Relaxed structures: LiNbO3

In LiNbO3, one Nb atom in 8 was replaced by Mo, Hf or Ta. All runs used one cell of 40 atoms, in which the atoms and the lattice relaxed.

Mo substituting for Nb in LiNbO3 (R3c), 1 in 8, spin-polarized, relaxed in PBEsol (VASP):
{"group": "R3", "cell": {"a": 10.258, "c": 13.778}, "sites": [["Li", "3a", 0, 0, 0.2805], ["Li", "3a", 0, 0, 0.7793], ["Li", "9b", 0.0006, 0.4983, 0.7812], ["Li", "9b", 0.1656, 0.334, 0.6139], ["Mo", "3a", 0, 0, 0.9943], ["Nb", "3a", 0, 0, 0.4993], ["Nb", "9b", 0.0014, 0.5016, 0.9982], ["Nb", "9b", 0.1661, 0.8312, 0.8304], ["O", "9b", 0.0042, 0.313, 0.7315], ["O", "9b", 0.0057, 0.1911, 0.2308], ["O", "9b", 0.006, 0.8152, 0.7306], ["O", "9b", 0.0064, 0.6892, 0.2303], ["O", "9b", 0.0166, 0.8559, 0.3968], ["O", "9b", 0.0225, 0.1625, 0.9006], ["O", "9b", 0.1669, 0.1435, 0.0656], ["O", "9b", 0.1717, 0.0225, 0.5639]]}

Hf substituting for Nb in LiNbO3 (R3c), 1 in 8, spin-polarized, relaxed in PBEsol (VASP):
{"group": "R3", "cell": {"a": 10.293, "c": 13.877}, "sites": [["Hf", "3a", 0, 0, 0.9903], ["Li", "3a", 0, 0, 0.2849], ["Li", "3a", 0, 0, 0.7791], ["Li", "9b", 0.0009, 0.4994, 0.2804], ["Li", "9b", 0.1657, 0.8322, 0.1143], ["Nb", "3a", 0, 0, 0.5001], ["Nb", "9b", 0.0001, 0.5, 0.0001], ["Nb", "9b", 0.1676, 0.8271, 0.8311], ["O", "9b", 0.0038, 0.8152, 0.7312], ["O", "9b", 0.0044, 0.3156, 0.7307], ["O", "9b", 0.0057, 0.1894, 0.2318], ["O", "9b", 0.0057, 0.6901, 0.2324], ["O", "9b", 0.0173, 0.1645, 0.8932], ["O", "9b", 0.0189, 0.8577, 0.3983], ["O", "9b", 0.172, 0.0244, 0.5647], ["O", "9b", 0.1794, 0.6928, 0.7318]]}
